Relaxed structures: MgGeN2

In MgGeN2, one Ge atom in 9 was replaced by Ga or Sn. All runs used one cell of 36 atoms, in which the atoms and the lattice relaxed.

Ga substituting for Ge in MgGeN2 (P3m1), 1 in 9, spin-polarized, relaxed in PBEsol (VASP):
{"group": "R3m", "cell": {"a": 9.606, "c": 16.168}, "sites": [["Ga", "3a", 0, 0, 0.1731], ["Ge", "3a", 0, 0, 0.5085], ["Ge", "3a", 0, 0, 0.8426], ["Ge", "18c", 0.0024, 0.3334, 0.1748], ["Mg", "9b", 0.1101, 0.5551, 0.6638], ["Mg", "9b", 0.1109, 0.5554, 0.9981], ["Mg", "9b", 0.1109, 0.2219, 0.6637], ["N", "3a", 0, 0, 0.2873], ["N", "3a", 0, 0, 0.6178], ["N", "3a", 0, 0, 0.9518], ["N", "9b", 0.1026, 0.5513, 0.7952], ["N", "9b", 0.1105, 0.5552, 0.1305], ["N", "9b", 0.1106, 0.5553, 0.4632], ["N", "18c", 0.0001, 0.3336, 0.951]]}

Sn substituting for Ge in MgGeN2 (P3m1), 1 in 9, relaxed in PBEsol (VASP):
{"group": "R3m", "cell": {"a": 9.695, "c": 16.164}, "sites": [["Ge", "3a", 0, 0, 0.5085], ["Ge", "3a", 0, 0, 0.8432], ["Ge", "18c", 0.0018, 0.3313, 0.5087], ["Mg", "9b", 0.1077, 0.5538, 0.9984], ["Mg", "9b", 0.1079, 0.554, 0.6608], ["Mg", "9b", 0.1109, 0.2218, 0.6626], ["N", "3a", 0, 0, 0.2971], ["N", "3a", 0, 0, 0.6176], ["N", "3a", 0, 0, 0.9528], ["N", "9b", 0.0945, 0.5472, 0.7934], ["N", "9b", 0.1101, 0.5551, 0.1304], ["N", "9b", 0.111, 0.2219, 0.7967], ["N", "18c", 0.0012, 0.334, 0.2843], ["Sn", "3a", 0, 0, 0.1758]]}
